Relaxed structures: Ca3NSb

In Ca3NSb, every Sb atom was replaced by Tl or Bi. Each began in the structure of Ca3NSb, and the atoms and the lattice relaxed within its symmetry.

Ca3NSb (Pm-3m), relaxed in vdW-DF-cx (SIESTA):
{"group": "Pm-3m", "cell": {"a": 4.82}, "sites": [["Ca", "3c", 0, 0.5, 0.5], ["N", "1b", 0.5, 0.5, 0.5], ["Sb", "1a", 0, 0, 0]]}

Ca3NTl (Pm-3m), relaxed in PBEsol (VASP):
{"group": "Pm-3m", "cell": {"a": 4.88}, "sites": [["Ca", "3c", 0, 0.5, 0.5], ["N", "1b", 0.5, 0.5, 0.5], ["Tl", "1a", 0, 0, 0]]}

Ca3NTl (Pm-3m), relaxed in PBE (GPAW):
{"group": "Pm-3m", "cell": {"a": 4.952}, "sites": [["Ca", "3c", 0, 0.5, 0.5], ["N", "1b", 0.5, 0.5, 0.5], ["Tl", "1a", 0, 0, 0]]}

Ca3NTl (Pm-3m), relaxed in vdW-DF-cx (SIESTA):
{"group": "Pm-3m", "cell": {"a": 4.885}, "sites": [["Ca", "3c", 0, 0.5, 0.5], ["N", "1b", 0.5, 0.5, 0.5], ["Tl", "1a", 0, 0, 0]]}

Ca3NBi (Pm-3m), relaxed in vdW-DF-cx (SIESTA):
{"group": "Pm-3m", "cell": {"a": 4.859}, "sites": [["Bi", "1a", 0, 0, 0], ["Ca", "3c", 0, 0.5, 0.5], ["N", "1b", 0.5, 0.5, 0.5]]}

Ca3NBi (Pm-3m), held on the lattice of Ca3NSb, relaxed in PBEsol (VASP):
{"group": "Pm-3m", "cell": {"a": 4.811}, "sites": [["Bi", "1a", 0, 0, 0], ["Ca", "3c", 0, 0.5, 0.5], ["N", "1b", 0.5, 0.5, 0.5]]}

Ca3NBi (Pm-3m), held on the lattice of Ca3NSb, relaxed in PBE (GPAW):
{"group": "Pm-3m", "cell": {"a": 4.875}, "sites": [["Bi", "1a", 0, 0, 0], ["Ca", "3c", 0, 0.5, 0.5], ["N", "1b", 0.5, 0.5, 0.5]]}

Ca3NBi (Pm-3m), held on the lattice of Ca3NSb, relaxed in vdW-DF-cx (SIESTA):
{"group": "Pm-3m", "cell": {"a": 4.821}, "sites": [["Bi", "1a", 0, 0, 0], ["Ca", "3c", 0, 0.5, 0.5], ["N", "1b", 0.5, 0.5, 0.5]]}
